Relaxed structures: VPtNi

Films of VPtNi with (110) faces were cut to different thicknesses. Each has the bulk's composition, and bare surfaces. Indices refer to the conventional cell of the ordered crystal (Imm2). The in-plane lattice was held at the bulk's, and all atoms relaxed.

The (110) surface of VPtNi (Imm2), 4.3 Å film, relaxed in PBE (VASP):
6
Lattice="4.5403 0 0 -2.2701 4.0099 0 0 0 15.1661" pbc="T T F"
Pt 0.803 1.301 6.495
Ni -1.505 2.74 6.599
V 0.806 3.979 6.584
Ni 1.269 2.74 8.567
V -1.041 3.979 8.582
Pt 3.501 1.301 8.671

The (110) surface of VPtNi (Imm2), 6.5 Å film, relaxed in PBE (VASP):
9
Lattice="4.5403 0 0 -2.2701 4.0099 0 0 0 17.3322" pbc="T T F"
Pt 0.869 1.326 6.515
Ni -1.45 2.734 6.565
V 0.861 3.975 6.563
Pt 3.627 1.309 8.666
Ni 1.356 2.734 8.666
V -0.914 3.947 8.666
Pt 1.844 1.326 10.817
Ni -0.377 2.734 10.767
V 1.852 3.975 10.769

The (110) surface of VPtNi (Imm2), 8.7 Å film, relaxed in PBE (VASP):
12
Lattice="4.5403 0 0 -2.2701 4.0099 0 0 0 19.4983" pbc="T T F"
Pt 0.891 1.323 6.513
V 0.905 3.976 6.543
Ni -1.416 2.739 6.553
V -0.908 3.957 8.631
Pt 3.627 1.317 8.655
Ni 1.363 2.728 8.655
Pt 2.034 1.317 10.844
Ni -0.242 2.728 10.844
V 2.029 3.957 10.867
Ni 2.537 2.739 12.946
Pt 0.23 1.323 12.985
V 0.216 3.976 12.956

The (110) surface of VPtNi (Imm2), 10.8 Å film, relaxed in PBE (VASP):
15
Lattice="4.5403 0 0 -2.2701 4.0099 0 0 0 21.6644" pbc="T T F"
Pt 0.792 1.332 6.514
Ni -1.517 2.731 6.566
V 0.796 3.979 6.571
V -0.927 3.959 8.633
Pt 3.604 1.324 8.665
Ni 1.335 2.725 8.657
Pt 2.035 1.322 10.832
Ni -0.236 2.706 10.832
V 2.035 3.968 10.832
Pt 0.465 1.324 12.999
Ni 2.734 2.725 13.007
V 0.456 3.959 13.031
Ni 1.046 2.731 15.098
V -1.267 3.979 15.093
Pt 3.277 1.332 15.151
